GaIn6P7 (R3m)

GaIn6P7 was modelled from GaAl6P7 (R3m; itself made from AlP by substitution) by replacing Al by In.

We optimised the atoms and lattice with plane-wave PBEsol, keeping the symmetry. We then ran the hybrid HSE06 on the result. For comparison we relaxed it with the machine-learned potential MACE-MPA-0.

Computing times, on virtual CPUs of a shared Intel Xeon (Granite Rapids) server
Method | k-points | One run
PBEsol | 8×8×8 | 5.2 min on 2 CPUs
r2SCAN | 8×8×8 | 2 min on 4 CPUs
HSE06 | 4×4×4 | 7.2 min on 4 CPUs
MACE-MPA-0 | n/a | under 1 s on 1 CPU
One run is the wall time to compute the 14-atom cell from scratch, at fixed geometry with those k-points, plus any analysis of its bands, orbitals and charges, which differs between methods.

The formation energy's elemental references include orthorhombic P.

The crystal is trigonal (R3m). Its primitive cell in fractional coordinates:
a, b, c = 4.113, 4.113, 23.664 Å; α, β, γ = 94.99°, 90°, 60°
In 0.9997 0.0007 0.001
In 0.2846 0.4307 0.1461
In 0.5696 0.8608 0.2911
In 0.1448 0.7105 0.5657
In 0.4297 0.1406 0.7109
In 0.7147 0.5706 0.8559
P 0.3206 0.3588 0.0382
P 0.6056 0.7888 0.1833
P 0.8906 0.2187 0.3281
P 0.1809 0.6382 0.4573
P 0.4657 0.0687 0.603
P 0.7507 0.4987 0.748
P 0.0356 0.9288 0.8931
Ga 0.8573 0.2855 0.4282

In has 4 P at 2.53 to 2.55 Å; Ga has 4 P at 2.36 to 2.47 Å.

Band gap (eV): PBEsol gives 0.46, HSE06 gives 1.32
Formation energy (eV/atom): PBEsol gives −0.222, MACE-MPA-0 gives −0.243
Volume per atom (Å³): PBEsol gives 24.64, MACE-MPA-0 gives 25.93
Bulk modulus (GPa): MACE-MPA-0 gives 68
Highest TO phonon at Γ (cm⁻¹): PBEsol gives 357, MACE-MPA-0 gives 336

In PBEsol the gap is direct; the valence edge is mainly P p; the conduction edge is mainly P s and Ga s. r2SCAN in a DFT program disagrees on the formation energy, giving −0.379 eV/atom.

At 0 K, PBEsol finds no imaginary vibration at the zone centre.